Computed properties of Ta3Si3CGe5 (P3m1)

Ta3Si3CGe5 was built from Sn3Si3CGe5 (P3m1; itself made from SiGe by substitution) by replacing Sn by Ta.

VASP relaxed the cell in PBEsol, with PBE PAW potentials (C, Si, Ge_d, Ta_pv), a 520 eV cutoff, Gaussian smearing of 0.1 eV. A copy was also relaxed with the machine-learned potential PET-OMat-S and LDA (GPAW).

Computing times, on virtual CPUs of a shared server
Method | k-points | One run
PBEsol (VASP) | 9×9×2 | not given
LDA (GPAW) | 9×9×2 | 2.7 min on 4 CPUs
PET-OMat-S | n/a | under 1 s on 1 CPU
One run is the wall time to compute the 12-atom cell from scratch, at fixed geometry with those k-points, plus any analysis of its bands, orbitals and charges, which differs between methods.

A machine-learned potential finds that this structure, once disturbed, distorts and gains at least 91 meV per atom. The density of states is a broadened average over interpolated bands, and can be 20% or more from the value at the Fermi level itself. The formation energy's elemental references include diamond-cubic C.

Formation energy (eV/atom): PBEsol gives 0.401, PET-OMat-S gives 0.352, LDA gives 0.409
Volume per atom (Å³): PBEsol gives 19.58, PET-OMat-S gives 20.30, LDA gives 19.17
Bulk modulus (GPa): PET-OMat-S gives 86
Density of states within 0.4 eV of E_F (states/eV per atom): PBEsol gives 0.68, LDA gives 0.68

It has no band gap in PBEsol.

At 0 K, PET-OMat-S finds it unstable, with imaginary vibration in a supercell of 48 atoms (down to 63i cm⁻¹). In PBEsol it is unstable against its elements.

The crystal is trigonal (P3m1). Its primitive cell in POSCAR format:
Ta3Si3CGe5
1.0
3.5979 0 0
-1.7989 -3.1158 0
0 0 -20.9584
C Si Ge Ta
1 3 5 3
Direct
0 0 0.8546
0.3333 0.6667 0.6801
0.6667 0.3333 0.3189
0.3333 0.6667 0.1542
0.6667 0.3333 0.7331
0.3333 0.6667 0.5668
0 0 0.3742
0.6667 0.3333 0.2053
0.3333 0.6667 0.0416
0 0 0.9624
0.6667 0.3333 0.8613
0 0 0.4975